Relaxed structures: Ga2NP

In Ga2NP, every Ga atom was replaced by Al or In. Each began in the structure of Ga2NP, and the atoms and the lattice relaxed within its symmetry.

In2NP (P3m1), relaxed in PBE (Quantum ESPRESSO):
{"group": "P3m1", "cell": {"a": 3.872, "c": 6.441}, "sites": [["In", "1a", 0, 0, 0.0369], ["In", "1b", "1/3", "2/3", 0.468], ["N", "1a", 0, 0, 0.3763], ["P", "1b", "1/3", "2/3", 0.8687]]}

Al2NP (P3m1), held on the lattice of Ga2NP, relaxed in PBE (Quantum ESPRESSO):
{"group": "P3m1", "cell": {"a": 3.552, "c": 5.899}, "sites": [["Al", "1a", 0, 0, 0.0453], ["Al", "1b", "1/3", "2/3", 0.4604], ["N", "1a", 0, 0, 0.373], ["P", "1b", "1/3", "2/3", 0.8713]]}
